Relaxed structures: SiC

Shear strain was applied to SiC between [11-20] and [1-100]. The strain is the decrease of the right angle between them, in hundredths of a radian. Only the atoms relaxed in the strained cells.

SiC (P63mc), +1.2% shear strain between [11-20] and [1-100], relaxed in PBEsol (VASP):
{"group": "P2_1", "cell": {"a": 3.064, "b": 10.081, "c": 3.08, "beta": 119.48}, "sites": [["C", "2a", 0, 0.4996, 0], ["C", "2a", 0.3334, 0.7502, 0.6632], ["Si", "2a", 0, 0.8121, 0.9985], ["Si", "2a", 0.3334, 0.5622, 0.6648]]}

SiC (P63mc), +1.2% shear strain between [11-20] and [1-100], relaxed in LDA (GPAW):
{"group": "P2_1", "cell": {"a": 3.047, "b": 10.027, "c": 3.063, "beta": 119.48}, "sites": [["C", "2a", 0, 0.4995, 0], ["C", "2a", 0.3334, 0.7502, 0.6632], ["Si", "2a", 0, 0.8121, 0.9986], ["Si", "2a", 0.3334, 0.5622, 0.6648]]}

SiC (P63mc), +2.4% shear strain between [11-20] and [1-100], relaxed in PBEsol (VASP):
{"group": "P2_1", "cell": {"a": 3.048, "b": 10.081, "c": 3.08, "beta": 118.97}, "sites": [["C", "2a", 0, 0.4995, 0.0001], ["C", "2a", 0.3337, 0.7502, 0.66], ["Si", "2a", 0.0002, 0.8121, 0.9972], ["Si", "2a", 0.3335, 0.5622, 0.663]]}

SiC (P63mc), +2.4% shear strain between [11-20] and [1-100], relaxed in LDA (GPAW):
{"group": "P2_1", "cell": {"a": 3.031, "b": 10.027, "c": 3.063, "beta": 118.97}, "sites": [["C", "2a", 0.0001, 0.4995, 0], ["C", "2a", 0.3337, 0.7502, 0.6599], ["Si", "2a", 0.0002, 0.8121, 0.9972], ["Si", "2a", 0.3335, 0.5622, 0.6629]]}

SiC (P63mc), +2.4% shear strain between [11-20] and [1-100], relaxed in PBE (CP2K):
{"group": "P2_1", "cell": {"a": 3.06, "b": 10.123, "c": 3.092, "beta": 118.97}, "sites": [["C", "2a", 0, 0.4995, 0], ["C", "2a", 0.3336, 0.7502, 0.6604], ["Si", "2a", 0.0001, 0.8121, 0.9973], ["Si", "2a", 0.3335, 0.5621, 0.6633]]}

SiC (P63mc), +3.6% shear strain between [11-20] and [1-100], relaxed in PBEsol (VASP):
{"group": "P2_1", "cell": {"a": 3.032, "b": 10.081, "c": 3.08, "beta": 118.44}, "sites": [["C", "2a", 0.0001, 0.4995, 0.0001], ["C", "2a", 0.3341, 0.7502, 0.6566], ["Si", "2a", 0.0004, 0.8121, 0.9958], ["Si", "2a", 0.3338, 0.5622, 0.6612]]}

SiC (P63mc), +3.6% shear strain between [11-20] and [1-100], relaxed in LDA (GPAW):
{"group": "P2_1", "cell": {"a": 3.015, "b": 10.027, "c": 3.063, "beta": 118.44}, "sites": [["C", "2a", 0.0001, 0.4995, 0], ["C", "2a", 0.3341, 0.7502, 0.6567], ["Si", "2a", 0.0004, 0.8121, 0.9959], ["Si", "2a", 0.3338, 0.5622, 0.6611]]}

SiC (P63mc), +3.6% shear strain between [11-20] and [1-100], relaxed in PBE (CP2K):
{"group": "P2_1", "cell": {"a": 3.044, "b": 10.123, "c": 3.092, "beta": 118.44}, "sites": [["C", "2a", 0.0001, 0.4995, 0.0001], ["C", "2a", 0.334, 0.7502, 0.6573], ["Si", "2a", 0.0003, 0.8122, 0.996], ["Si", "2a", 0.3338, 0.5621, 0.6617]]}
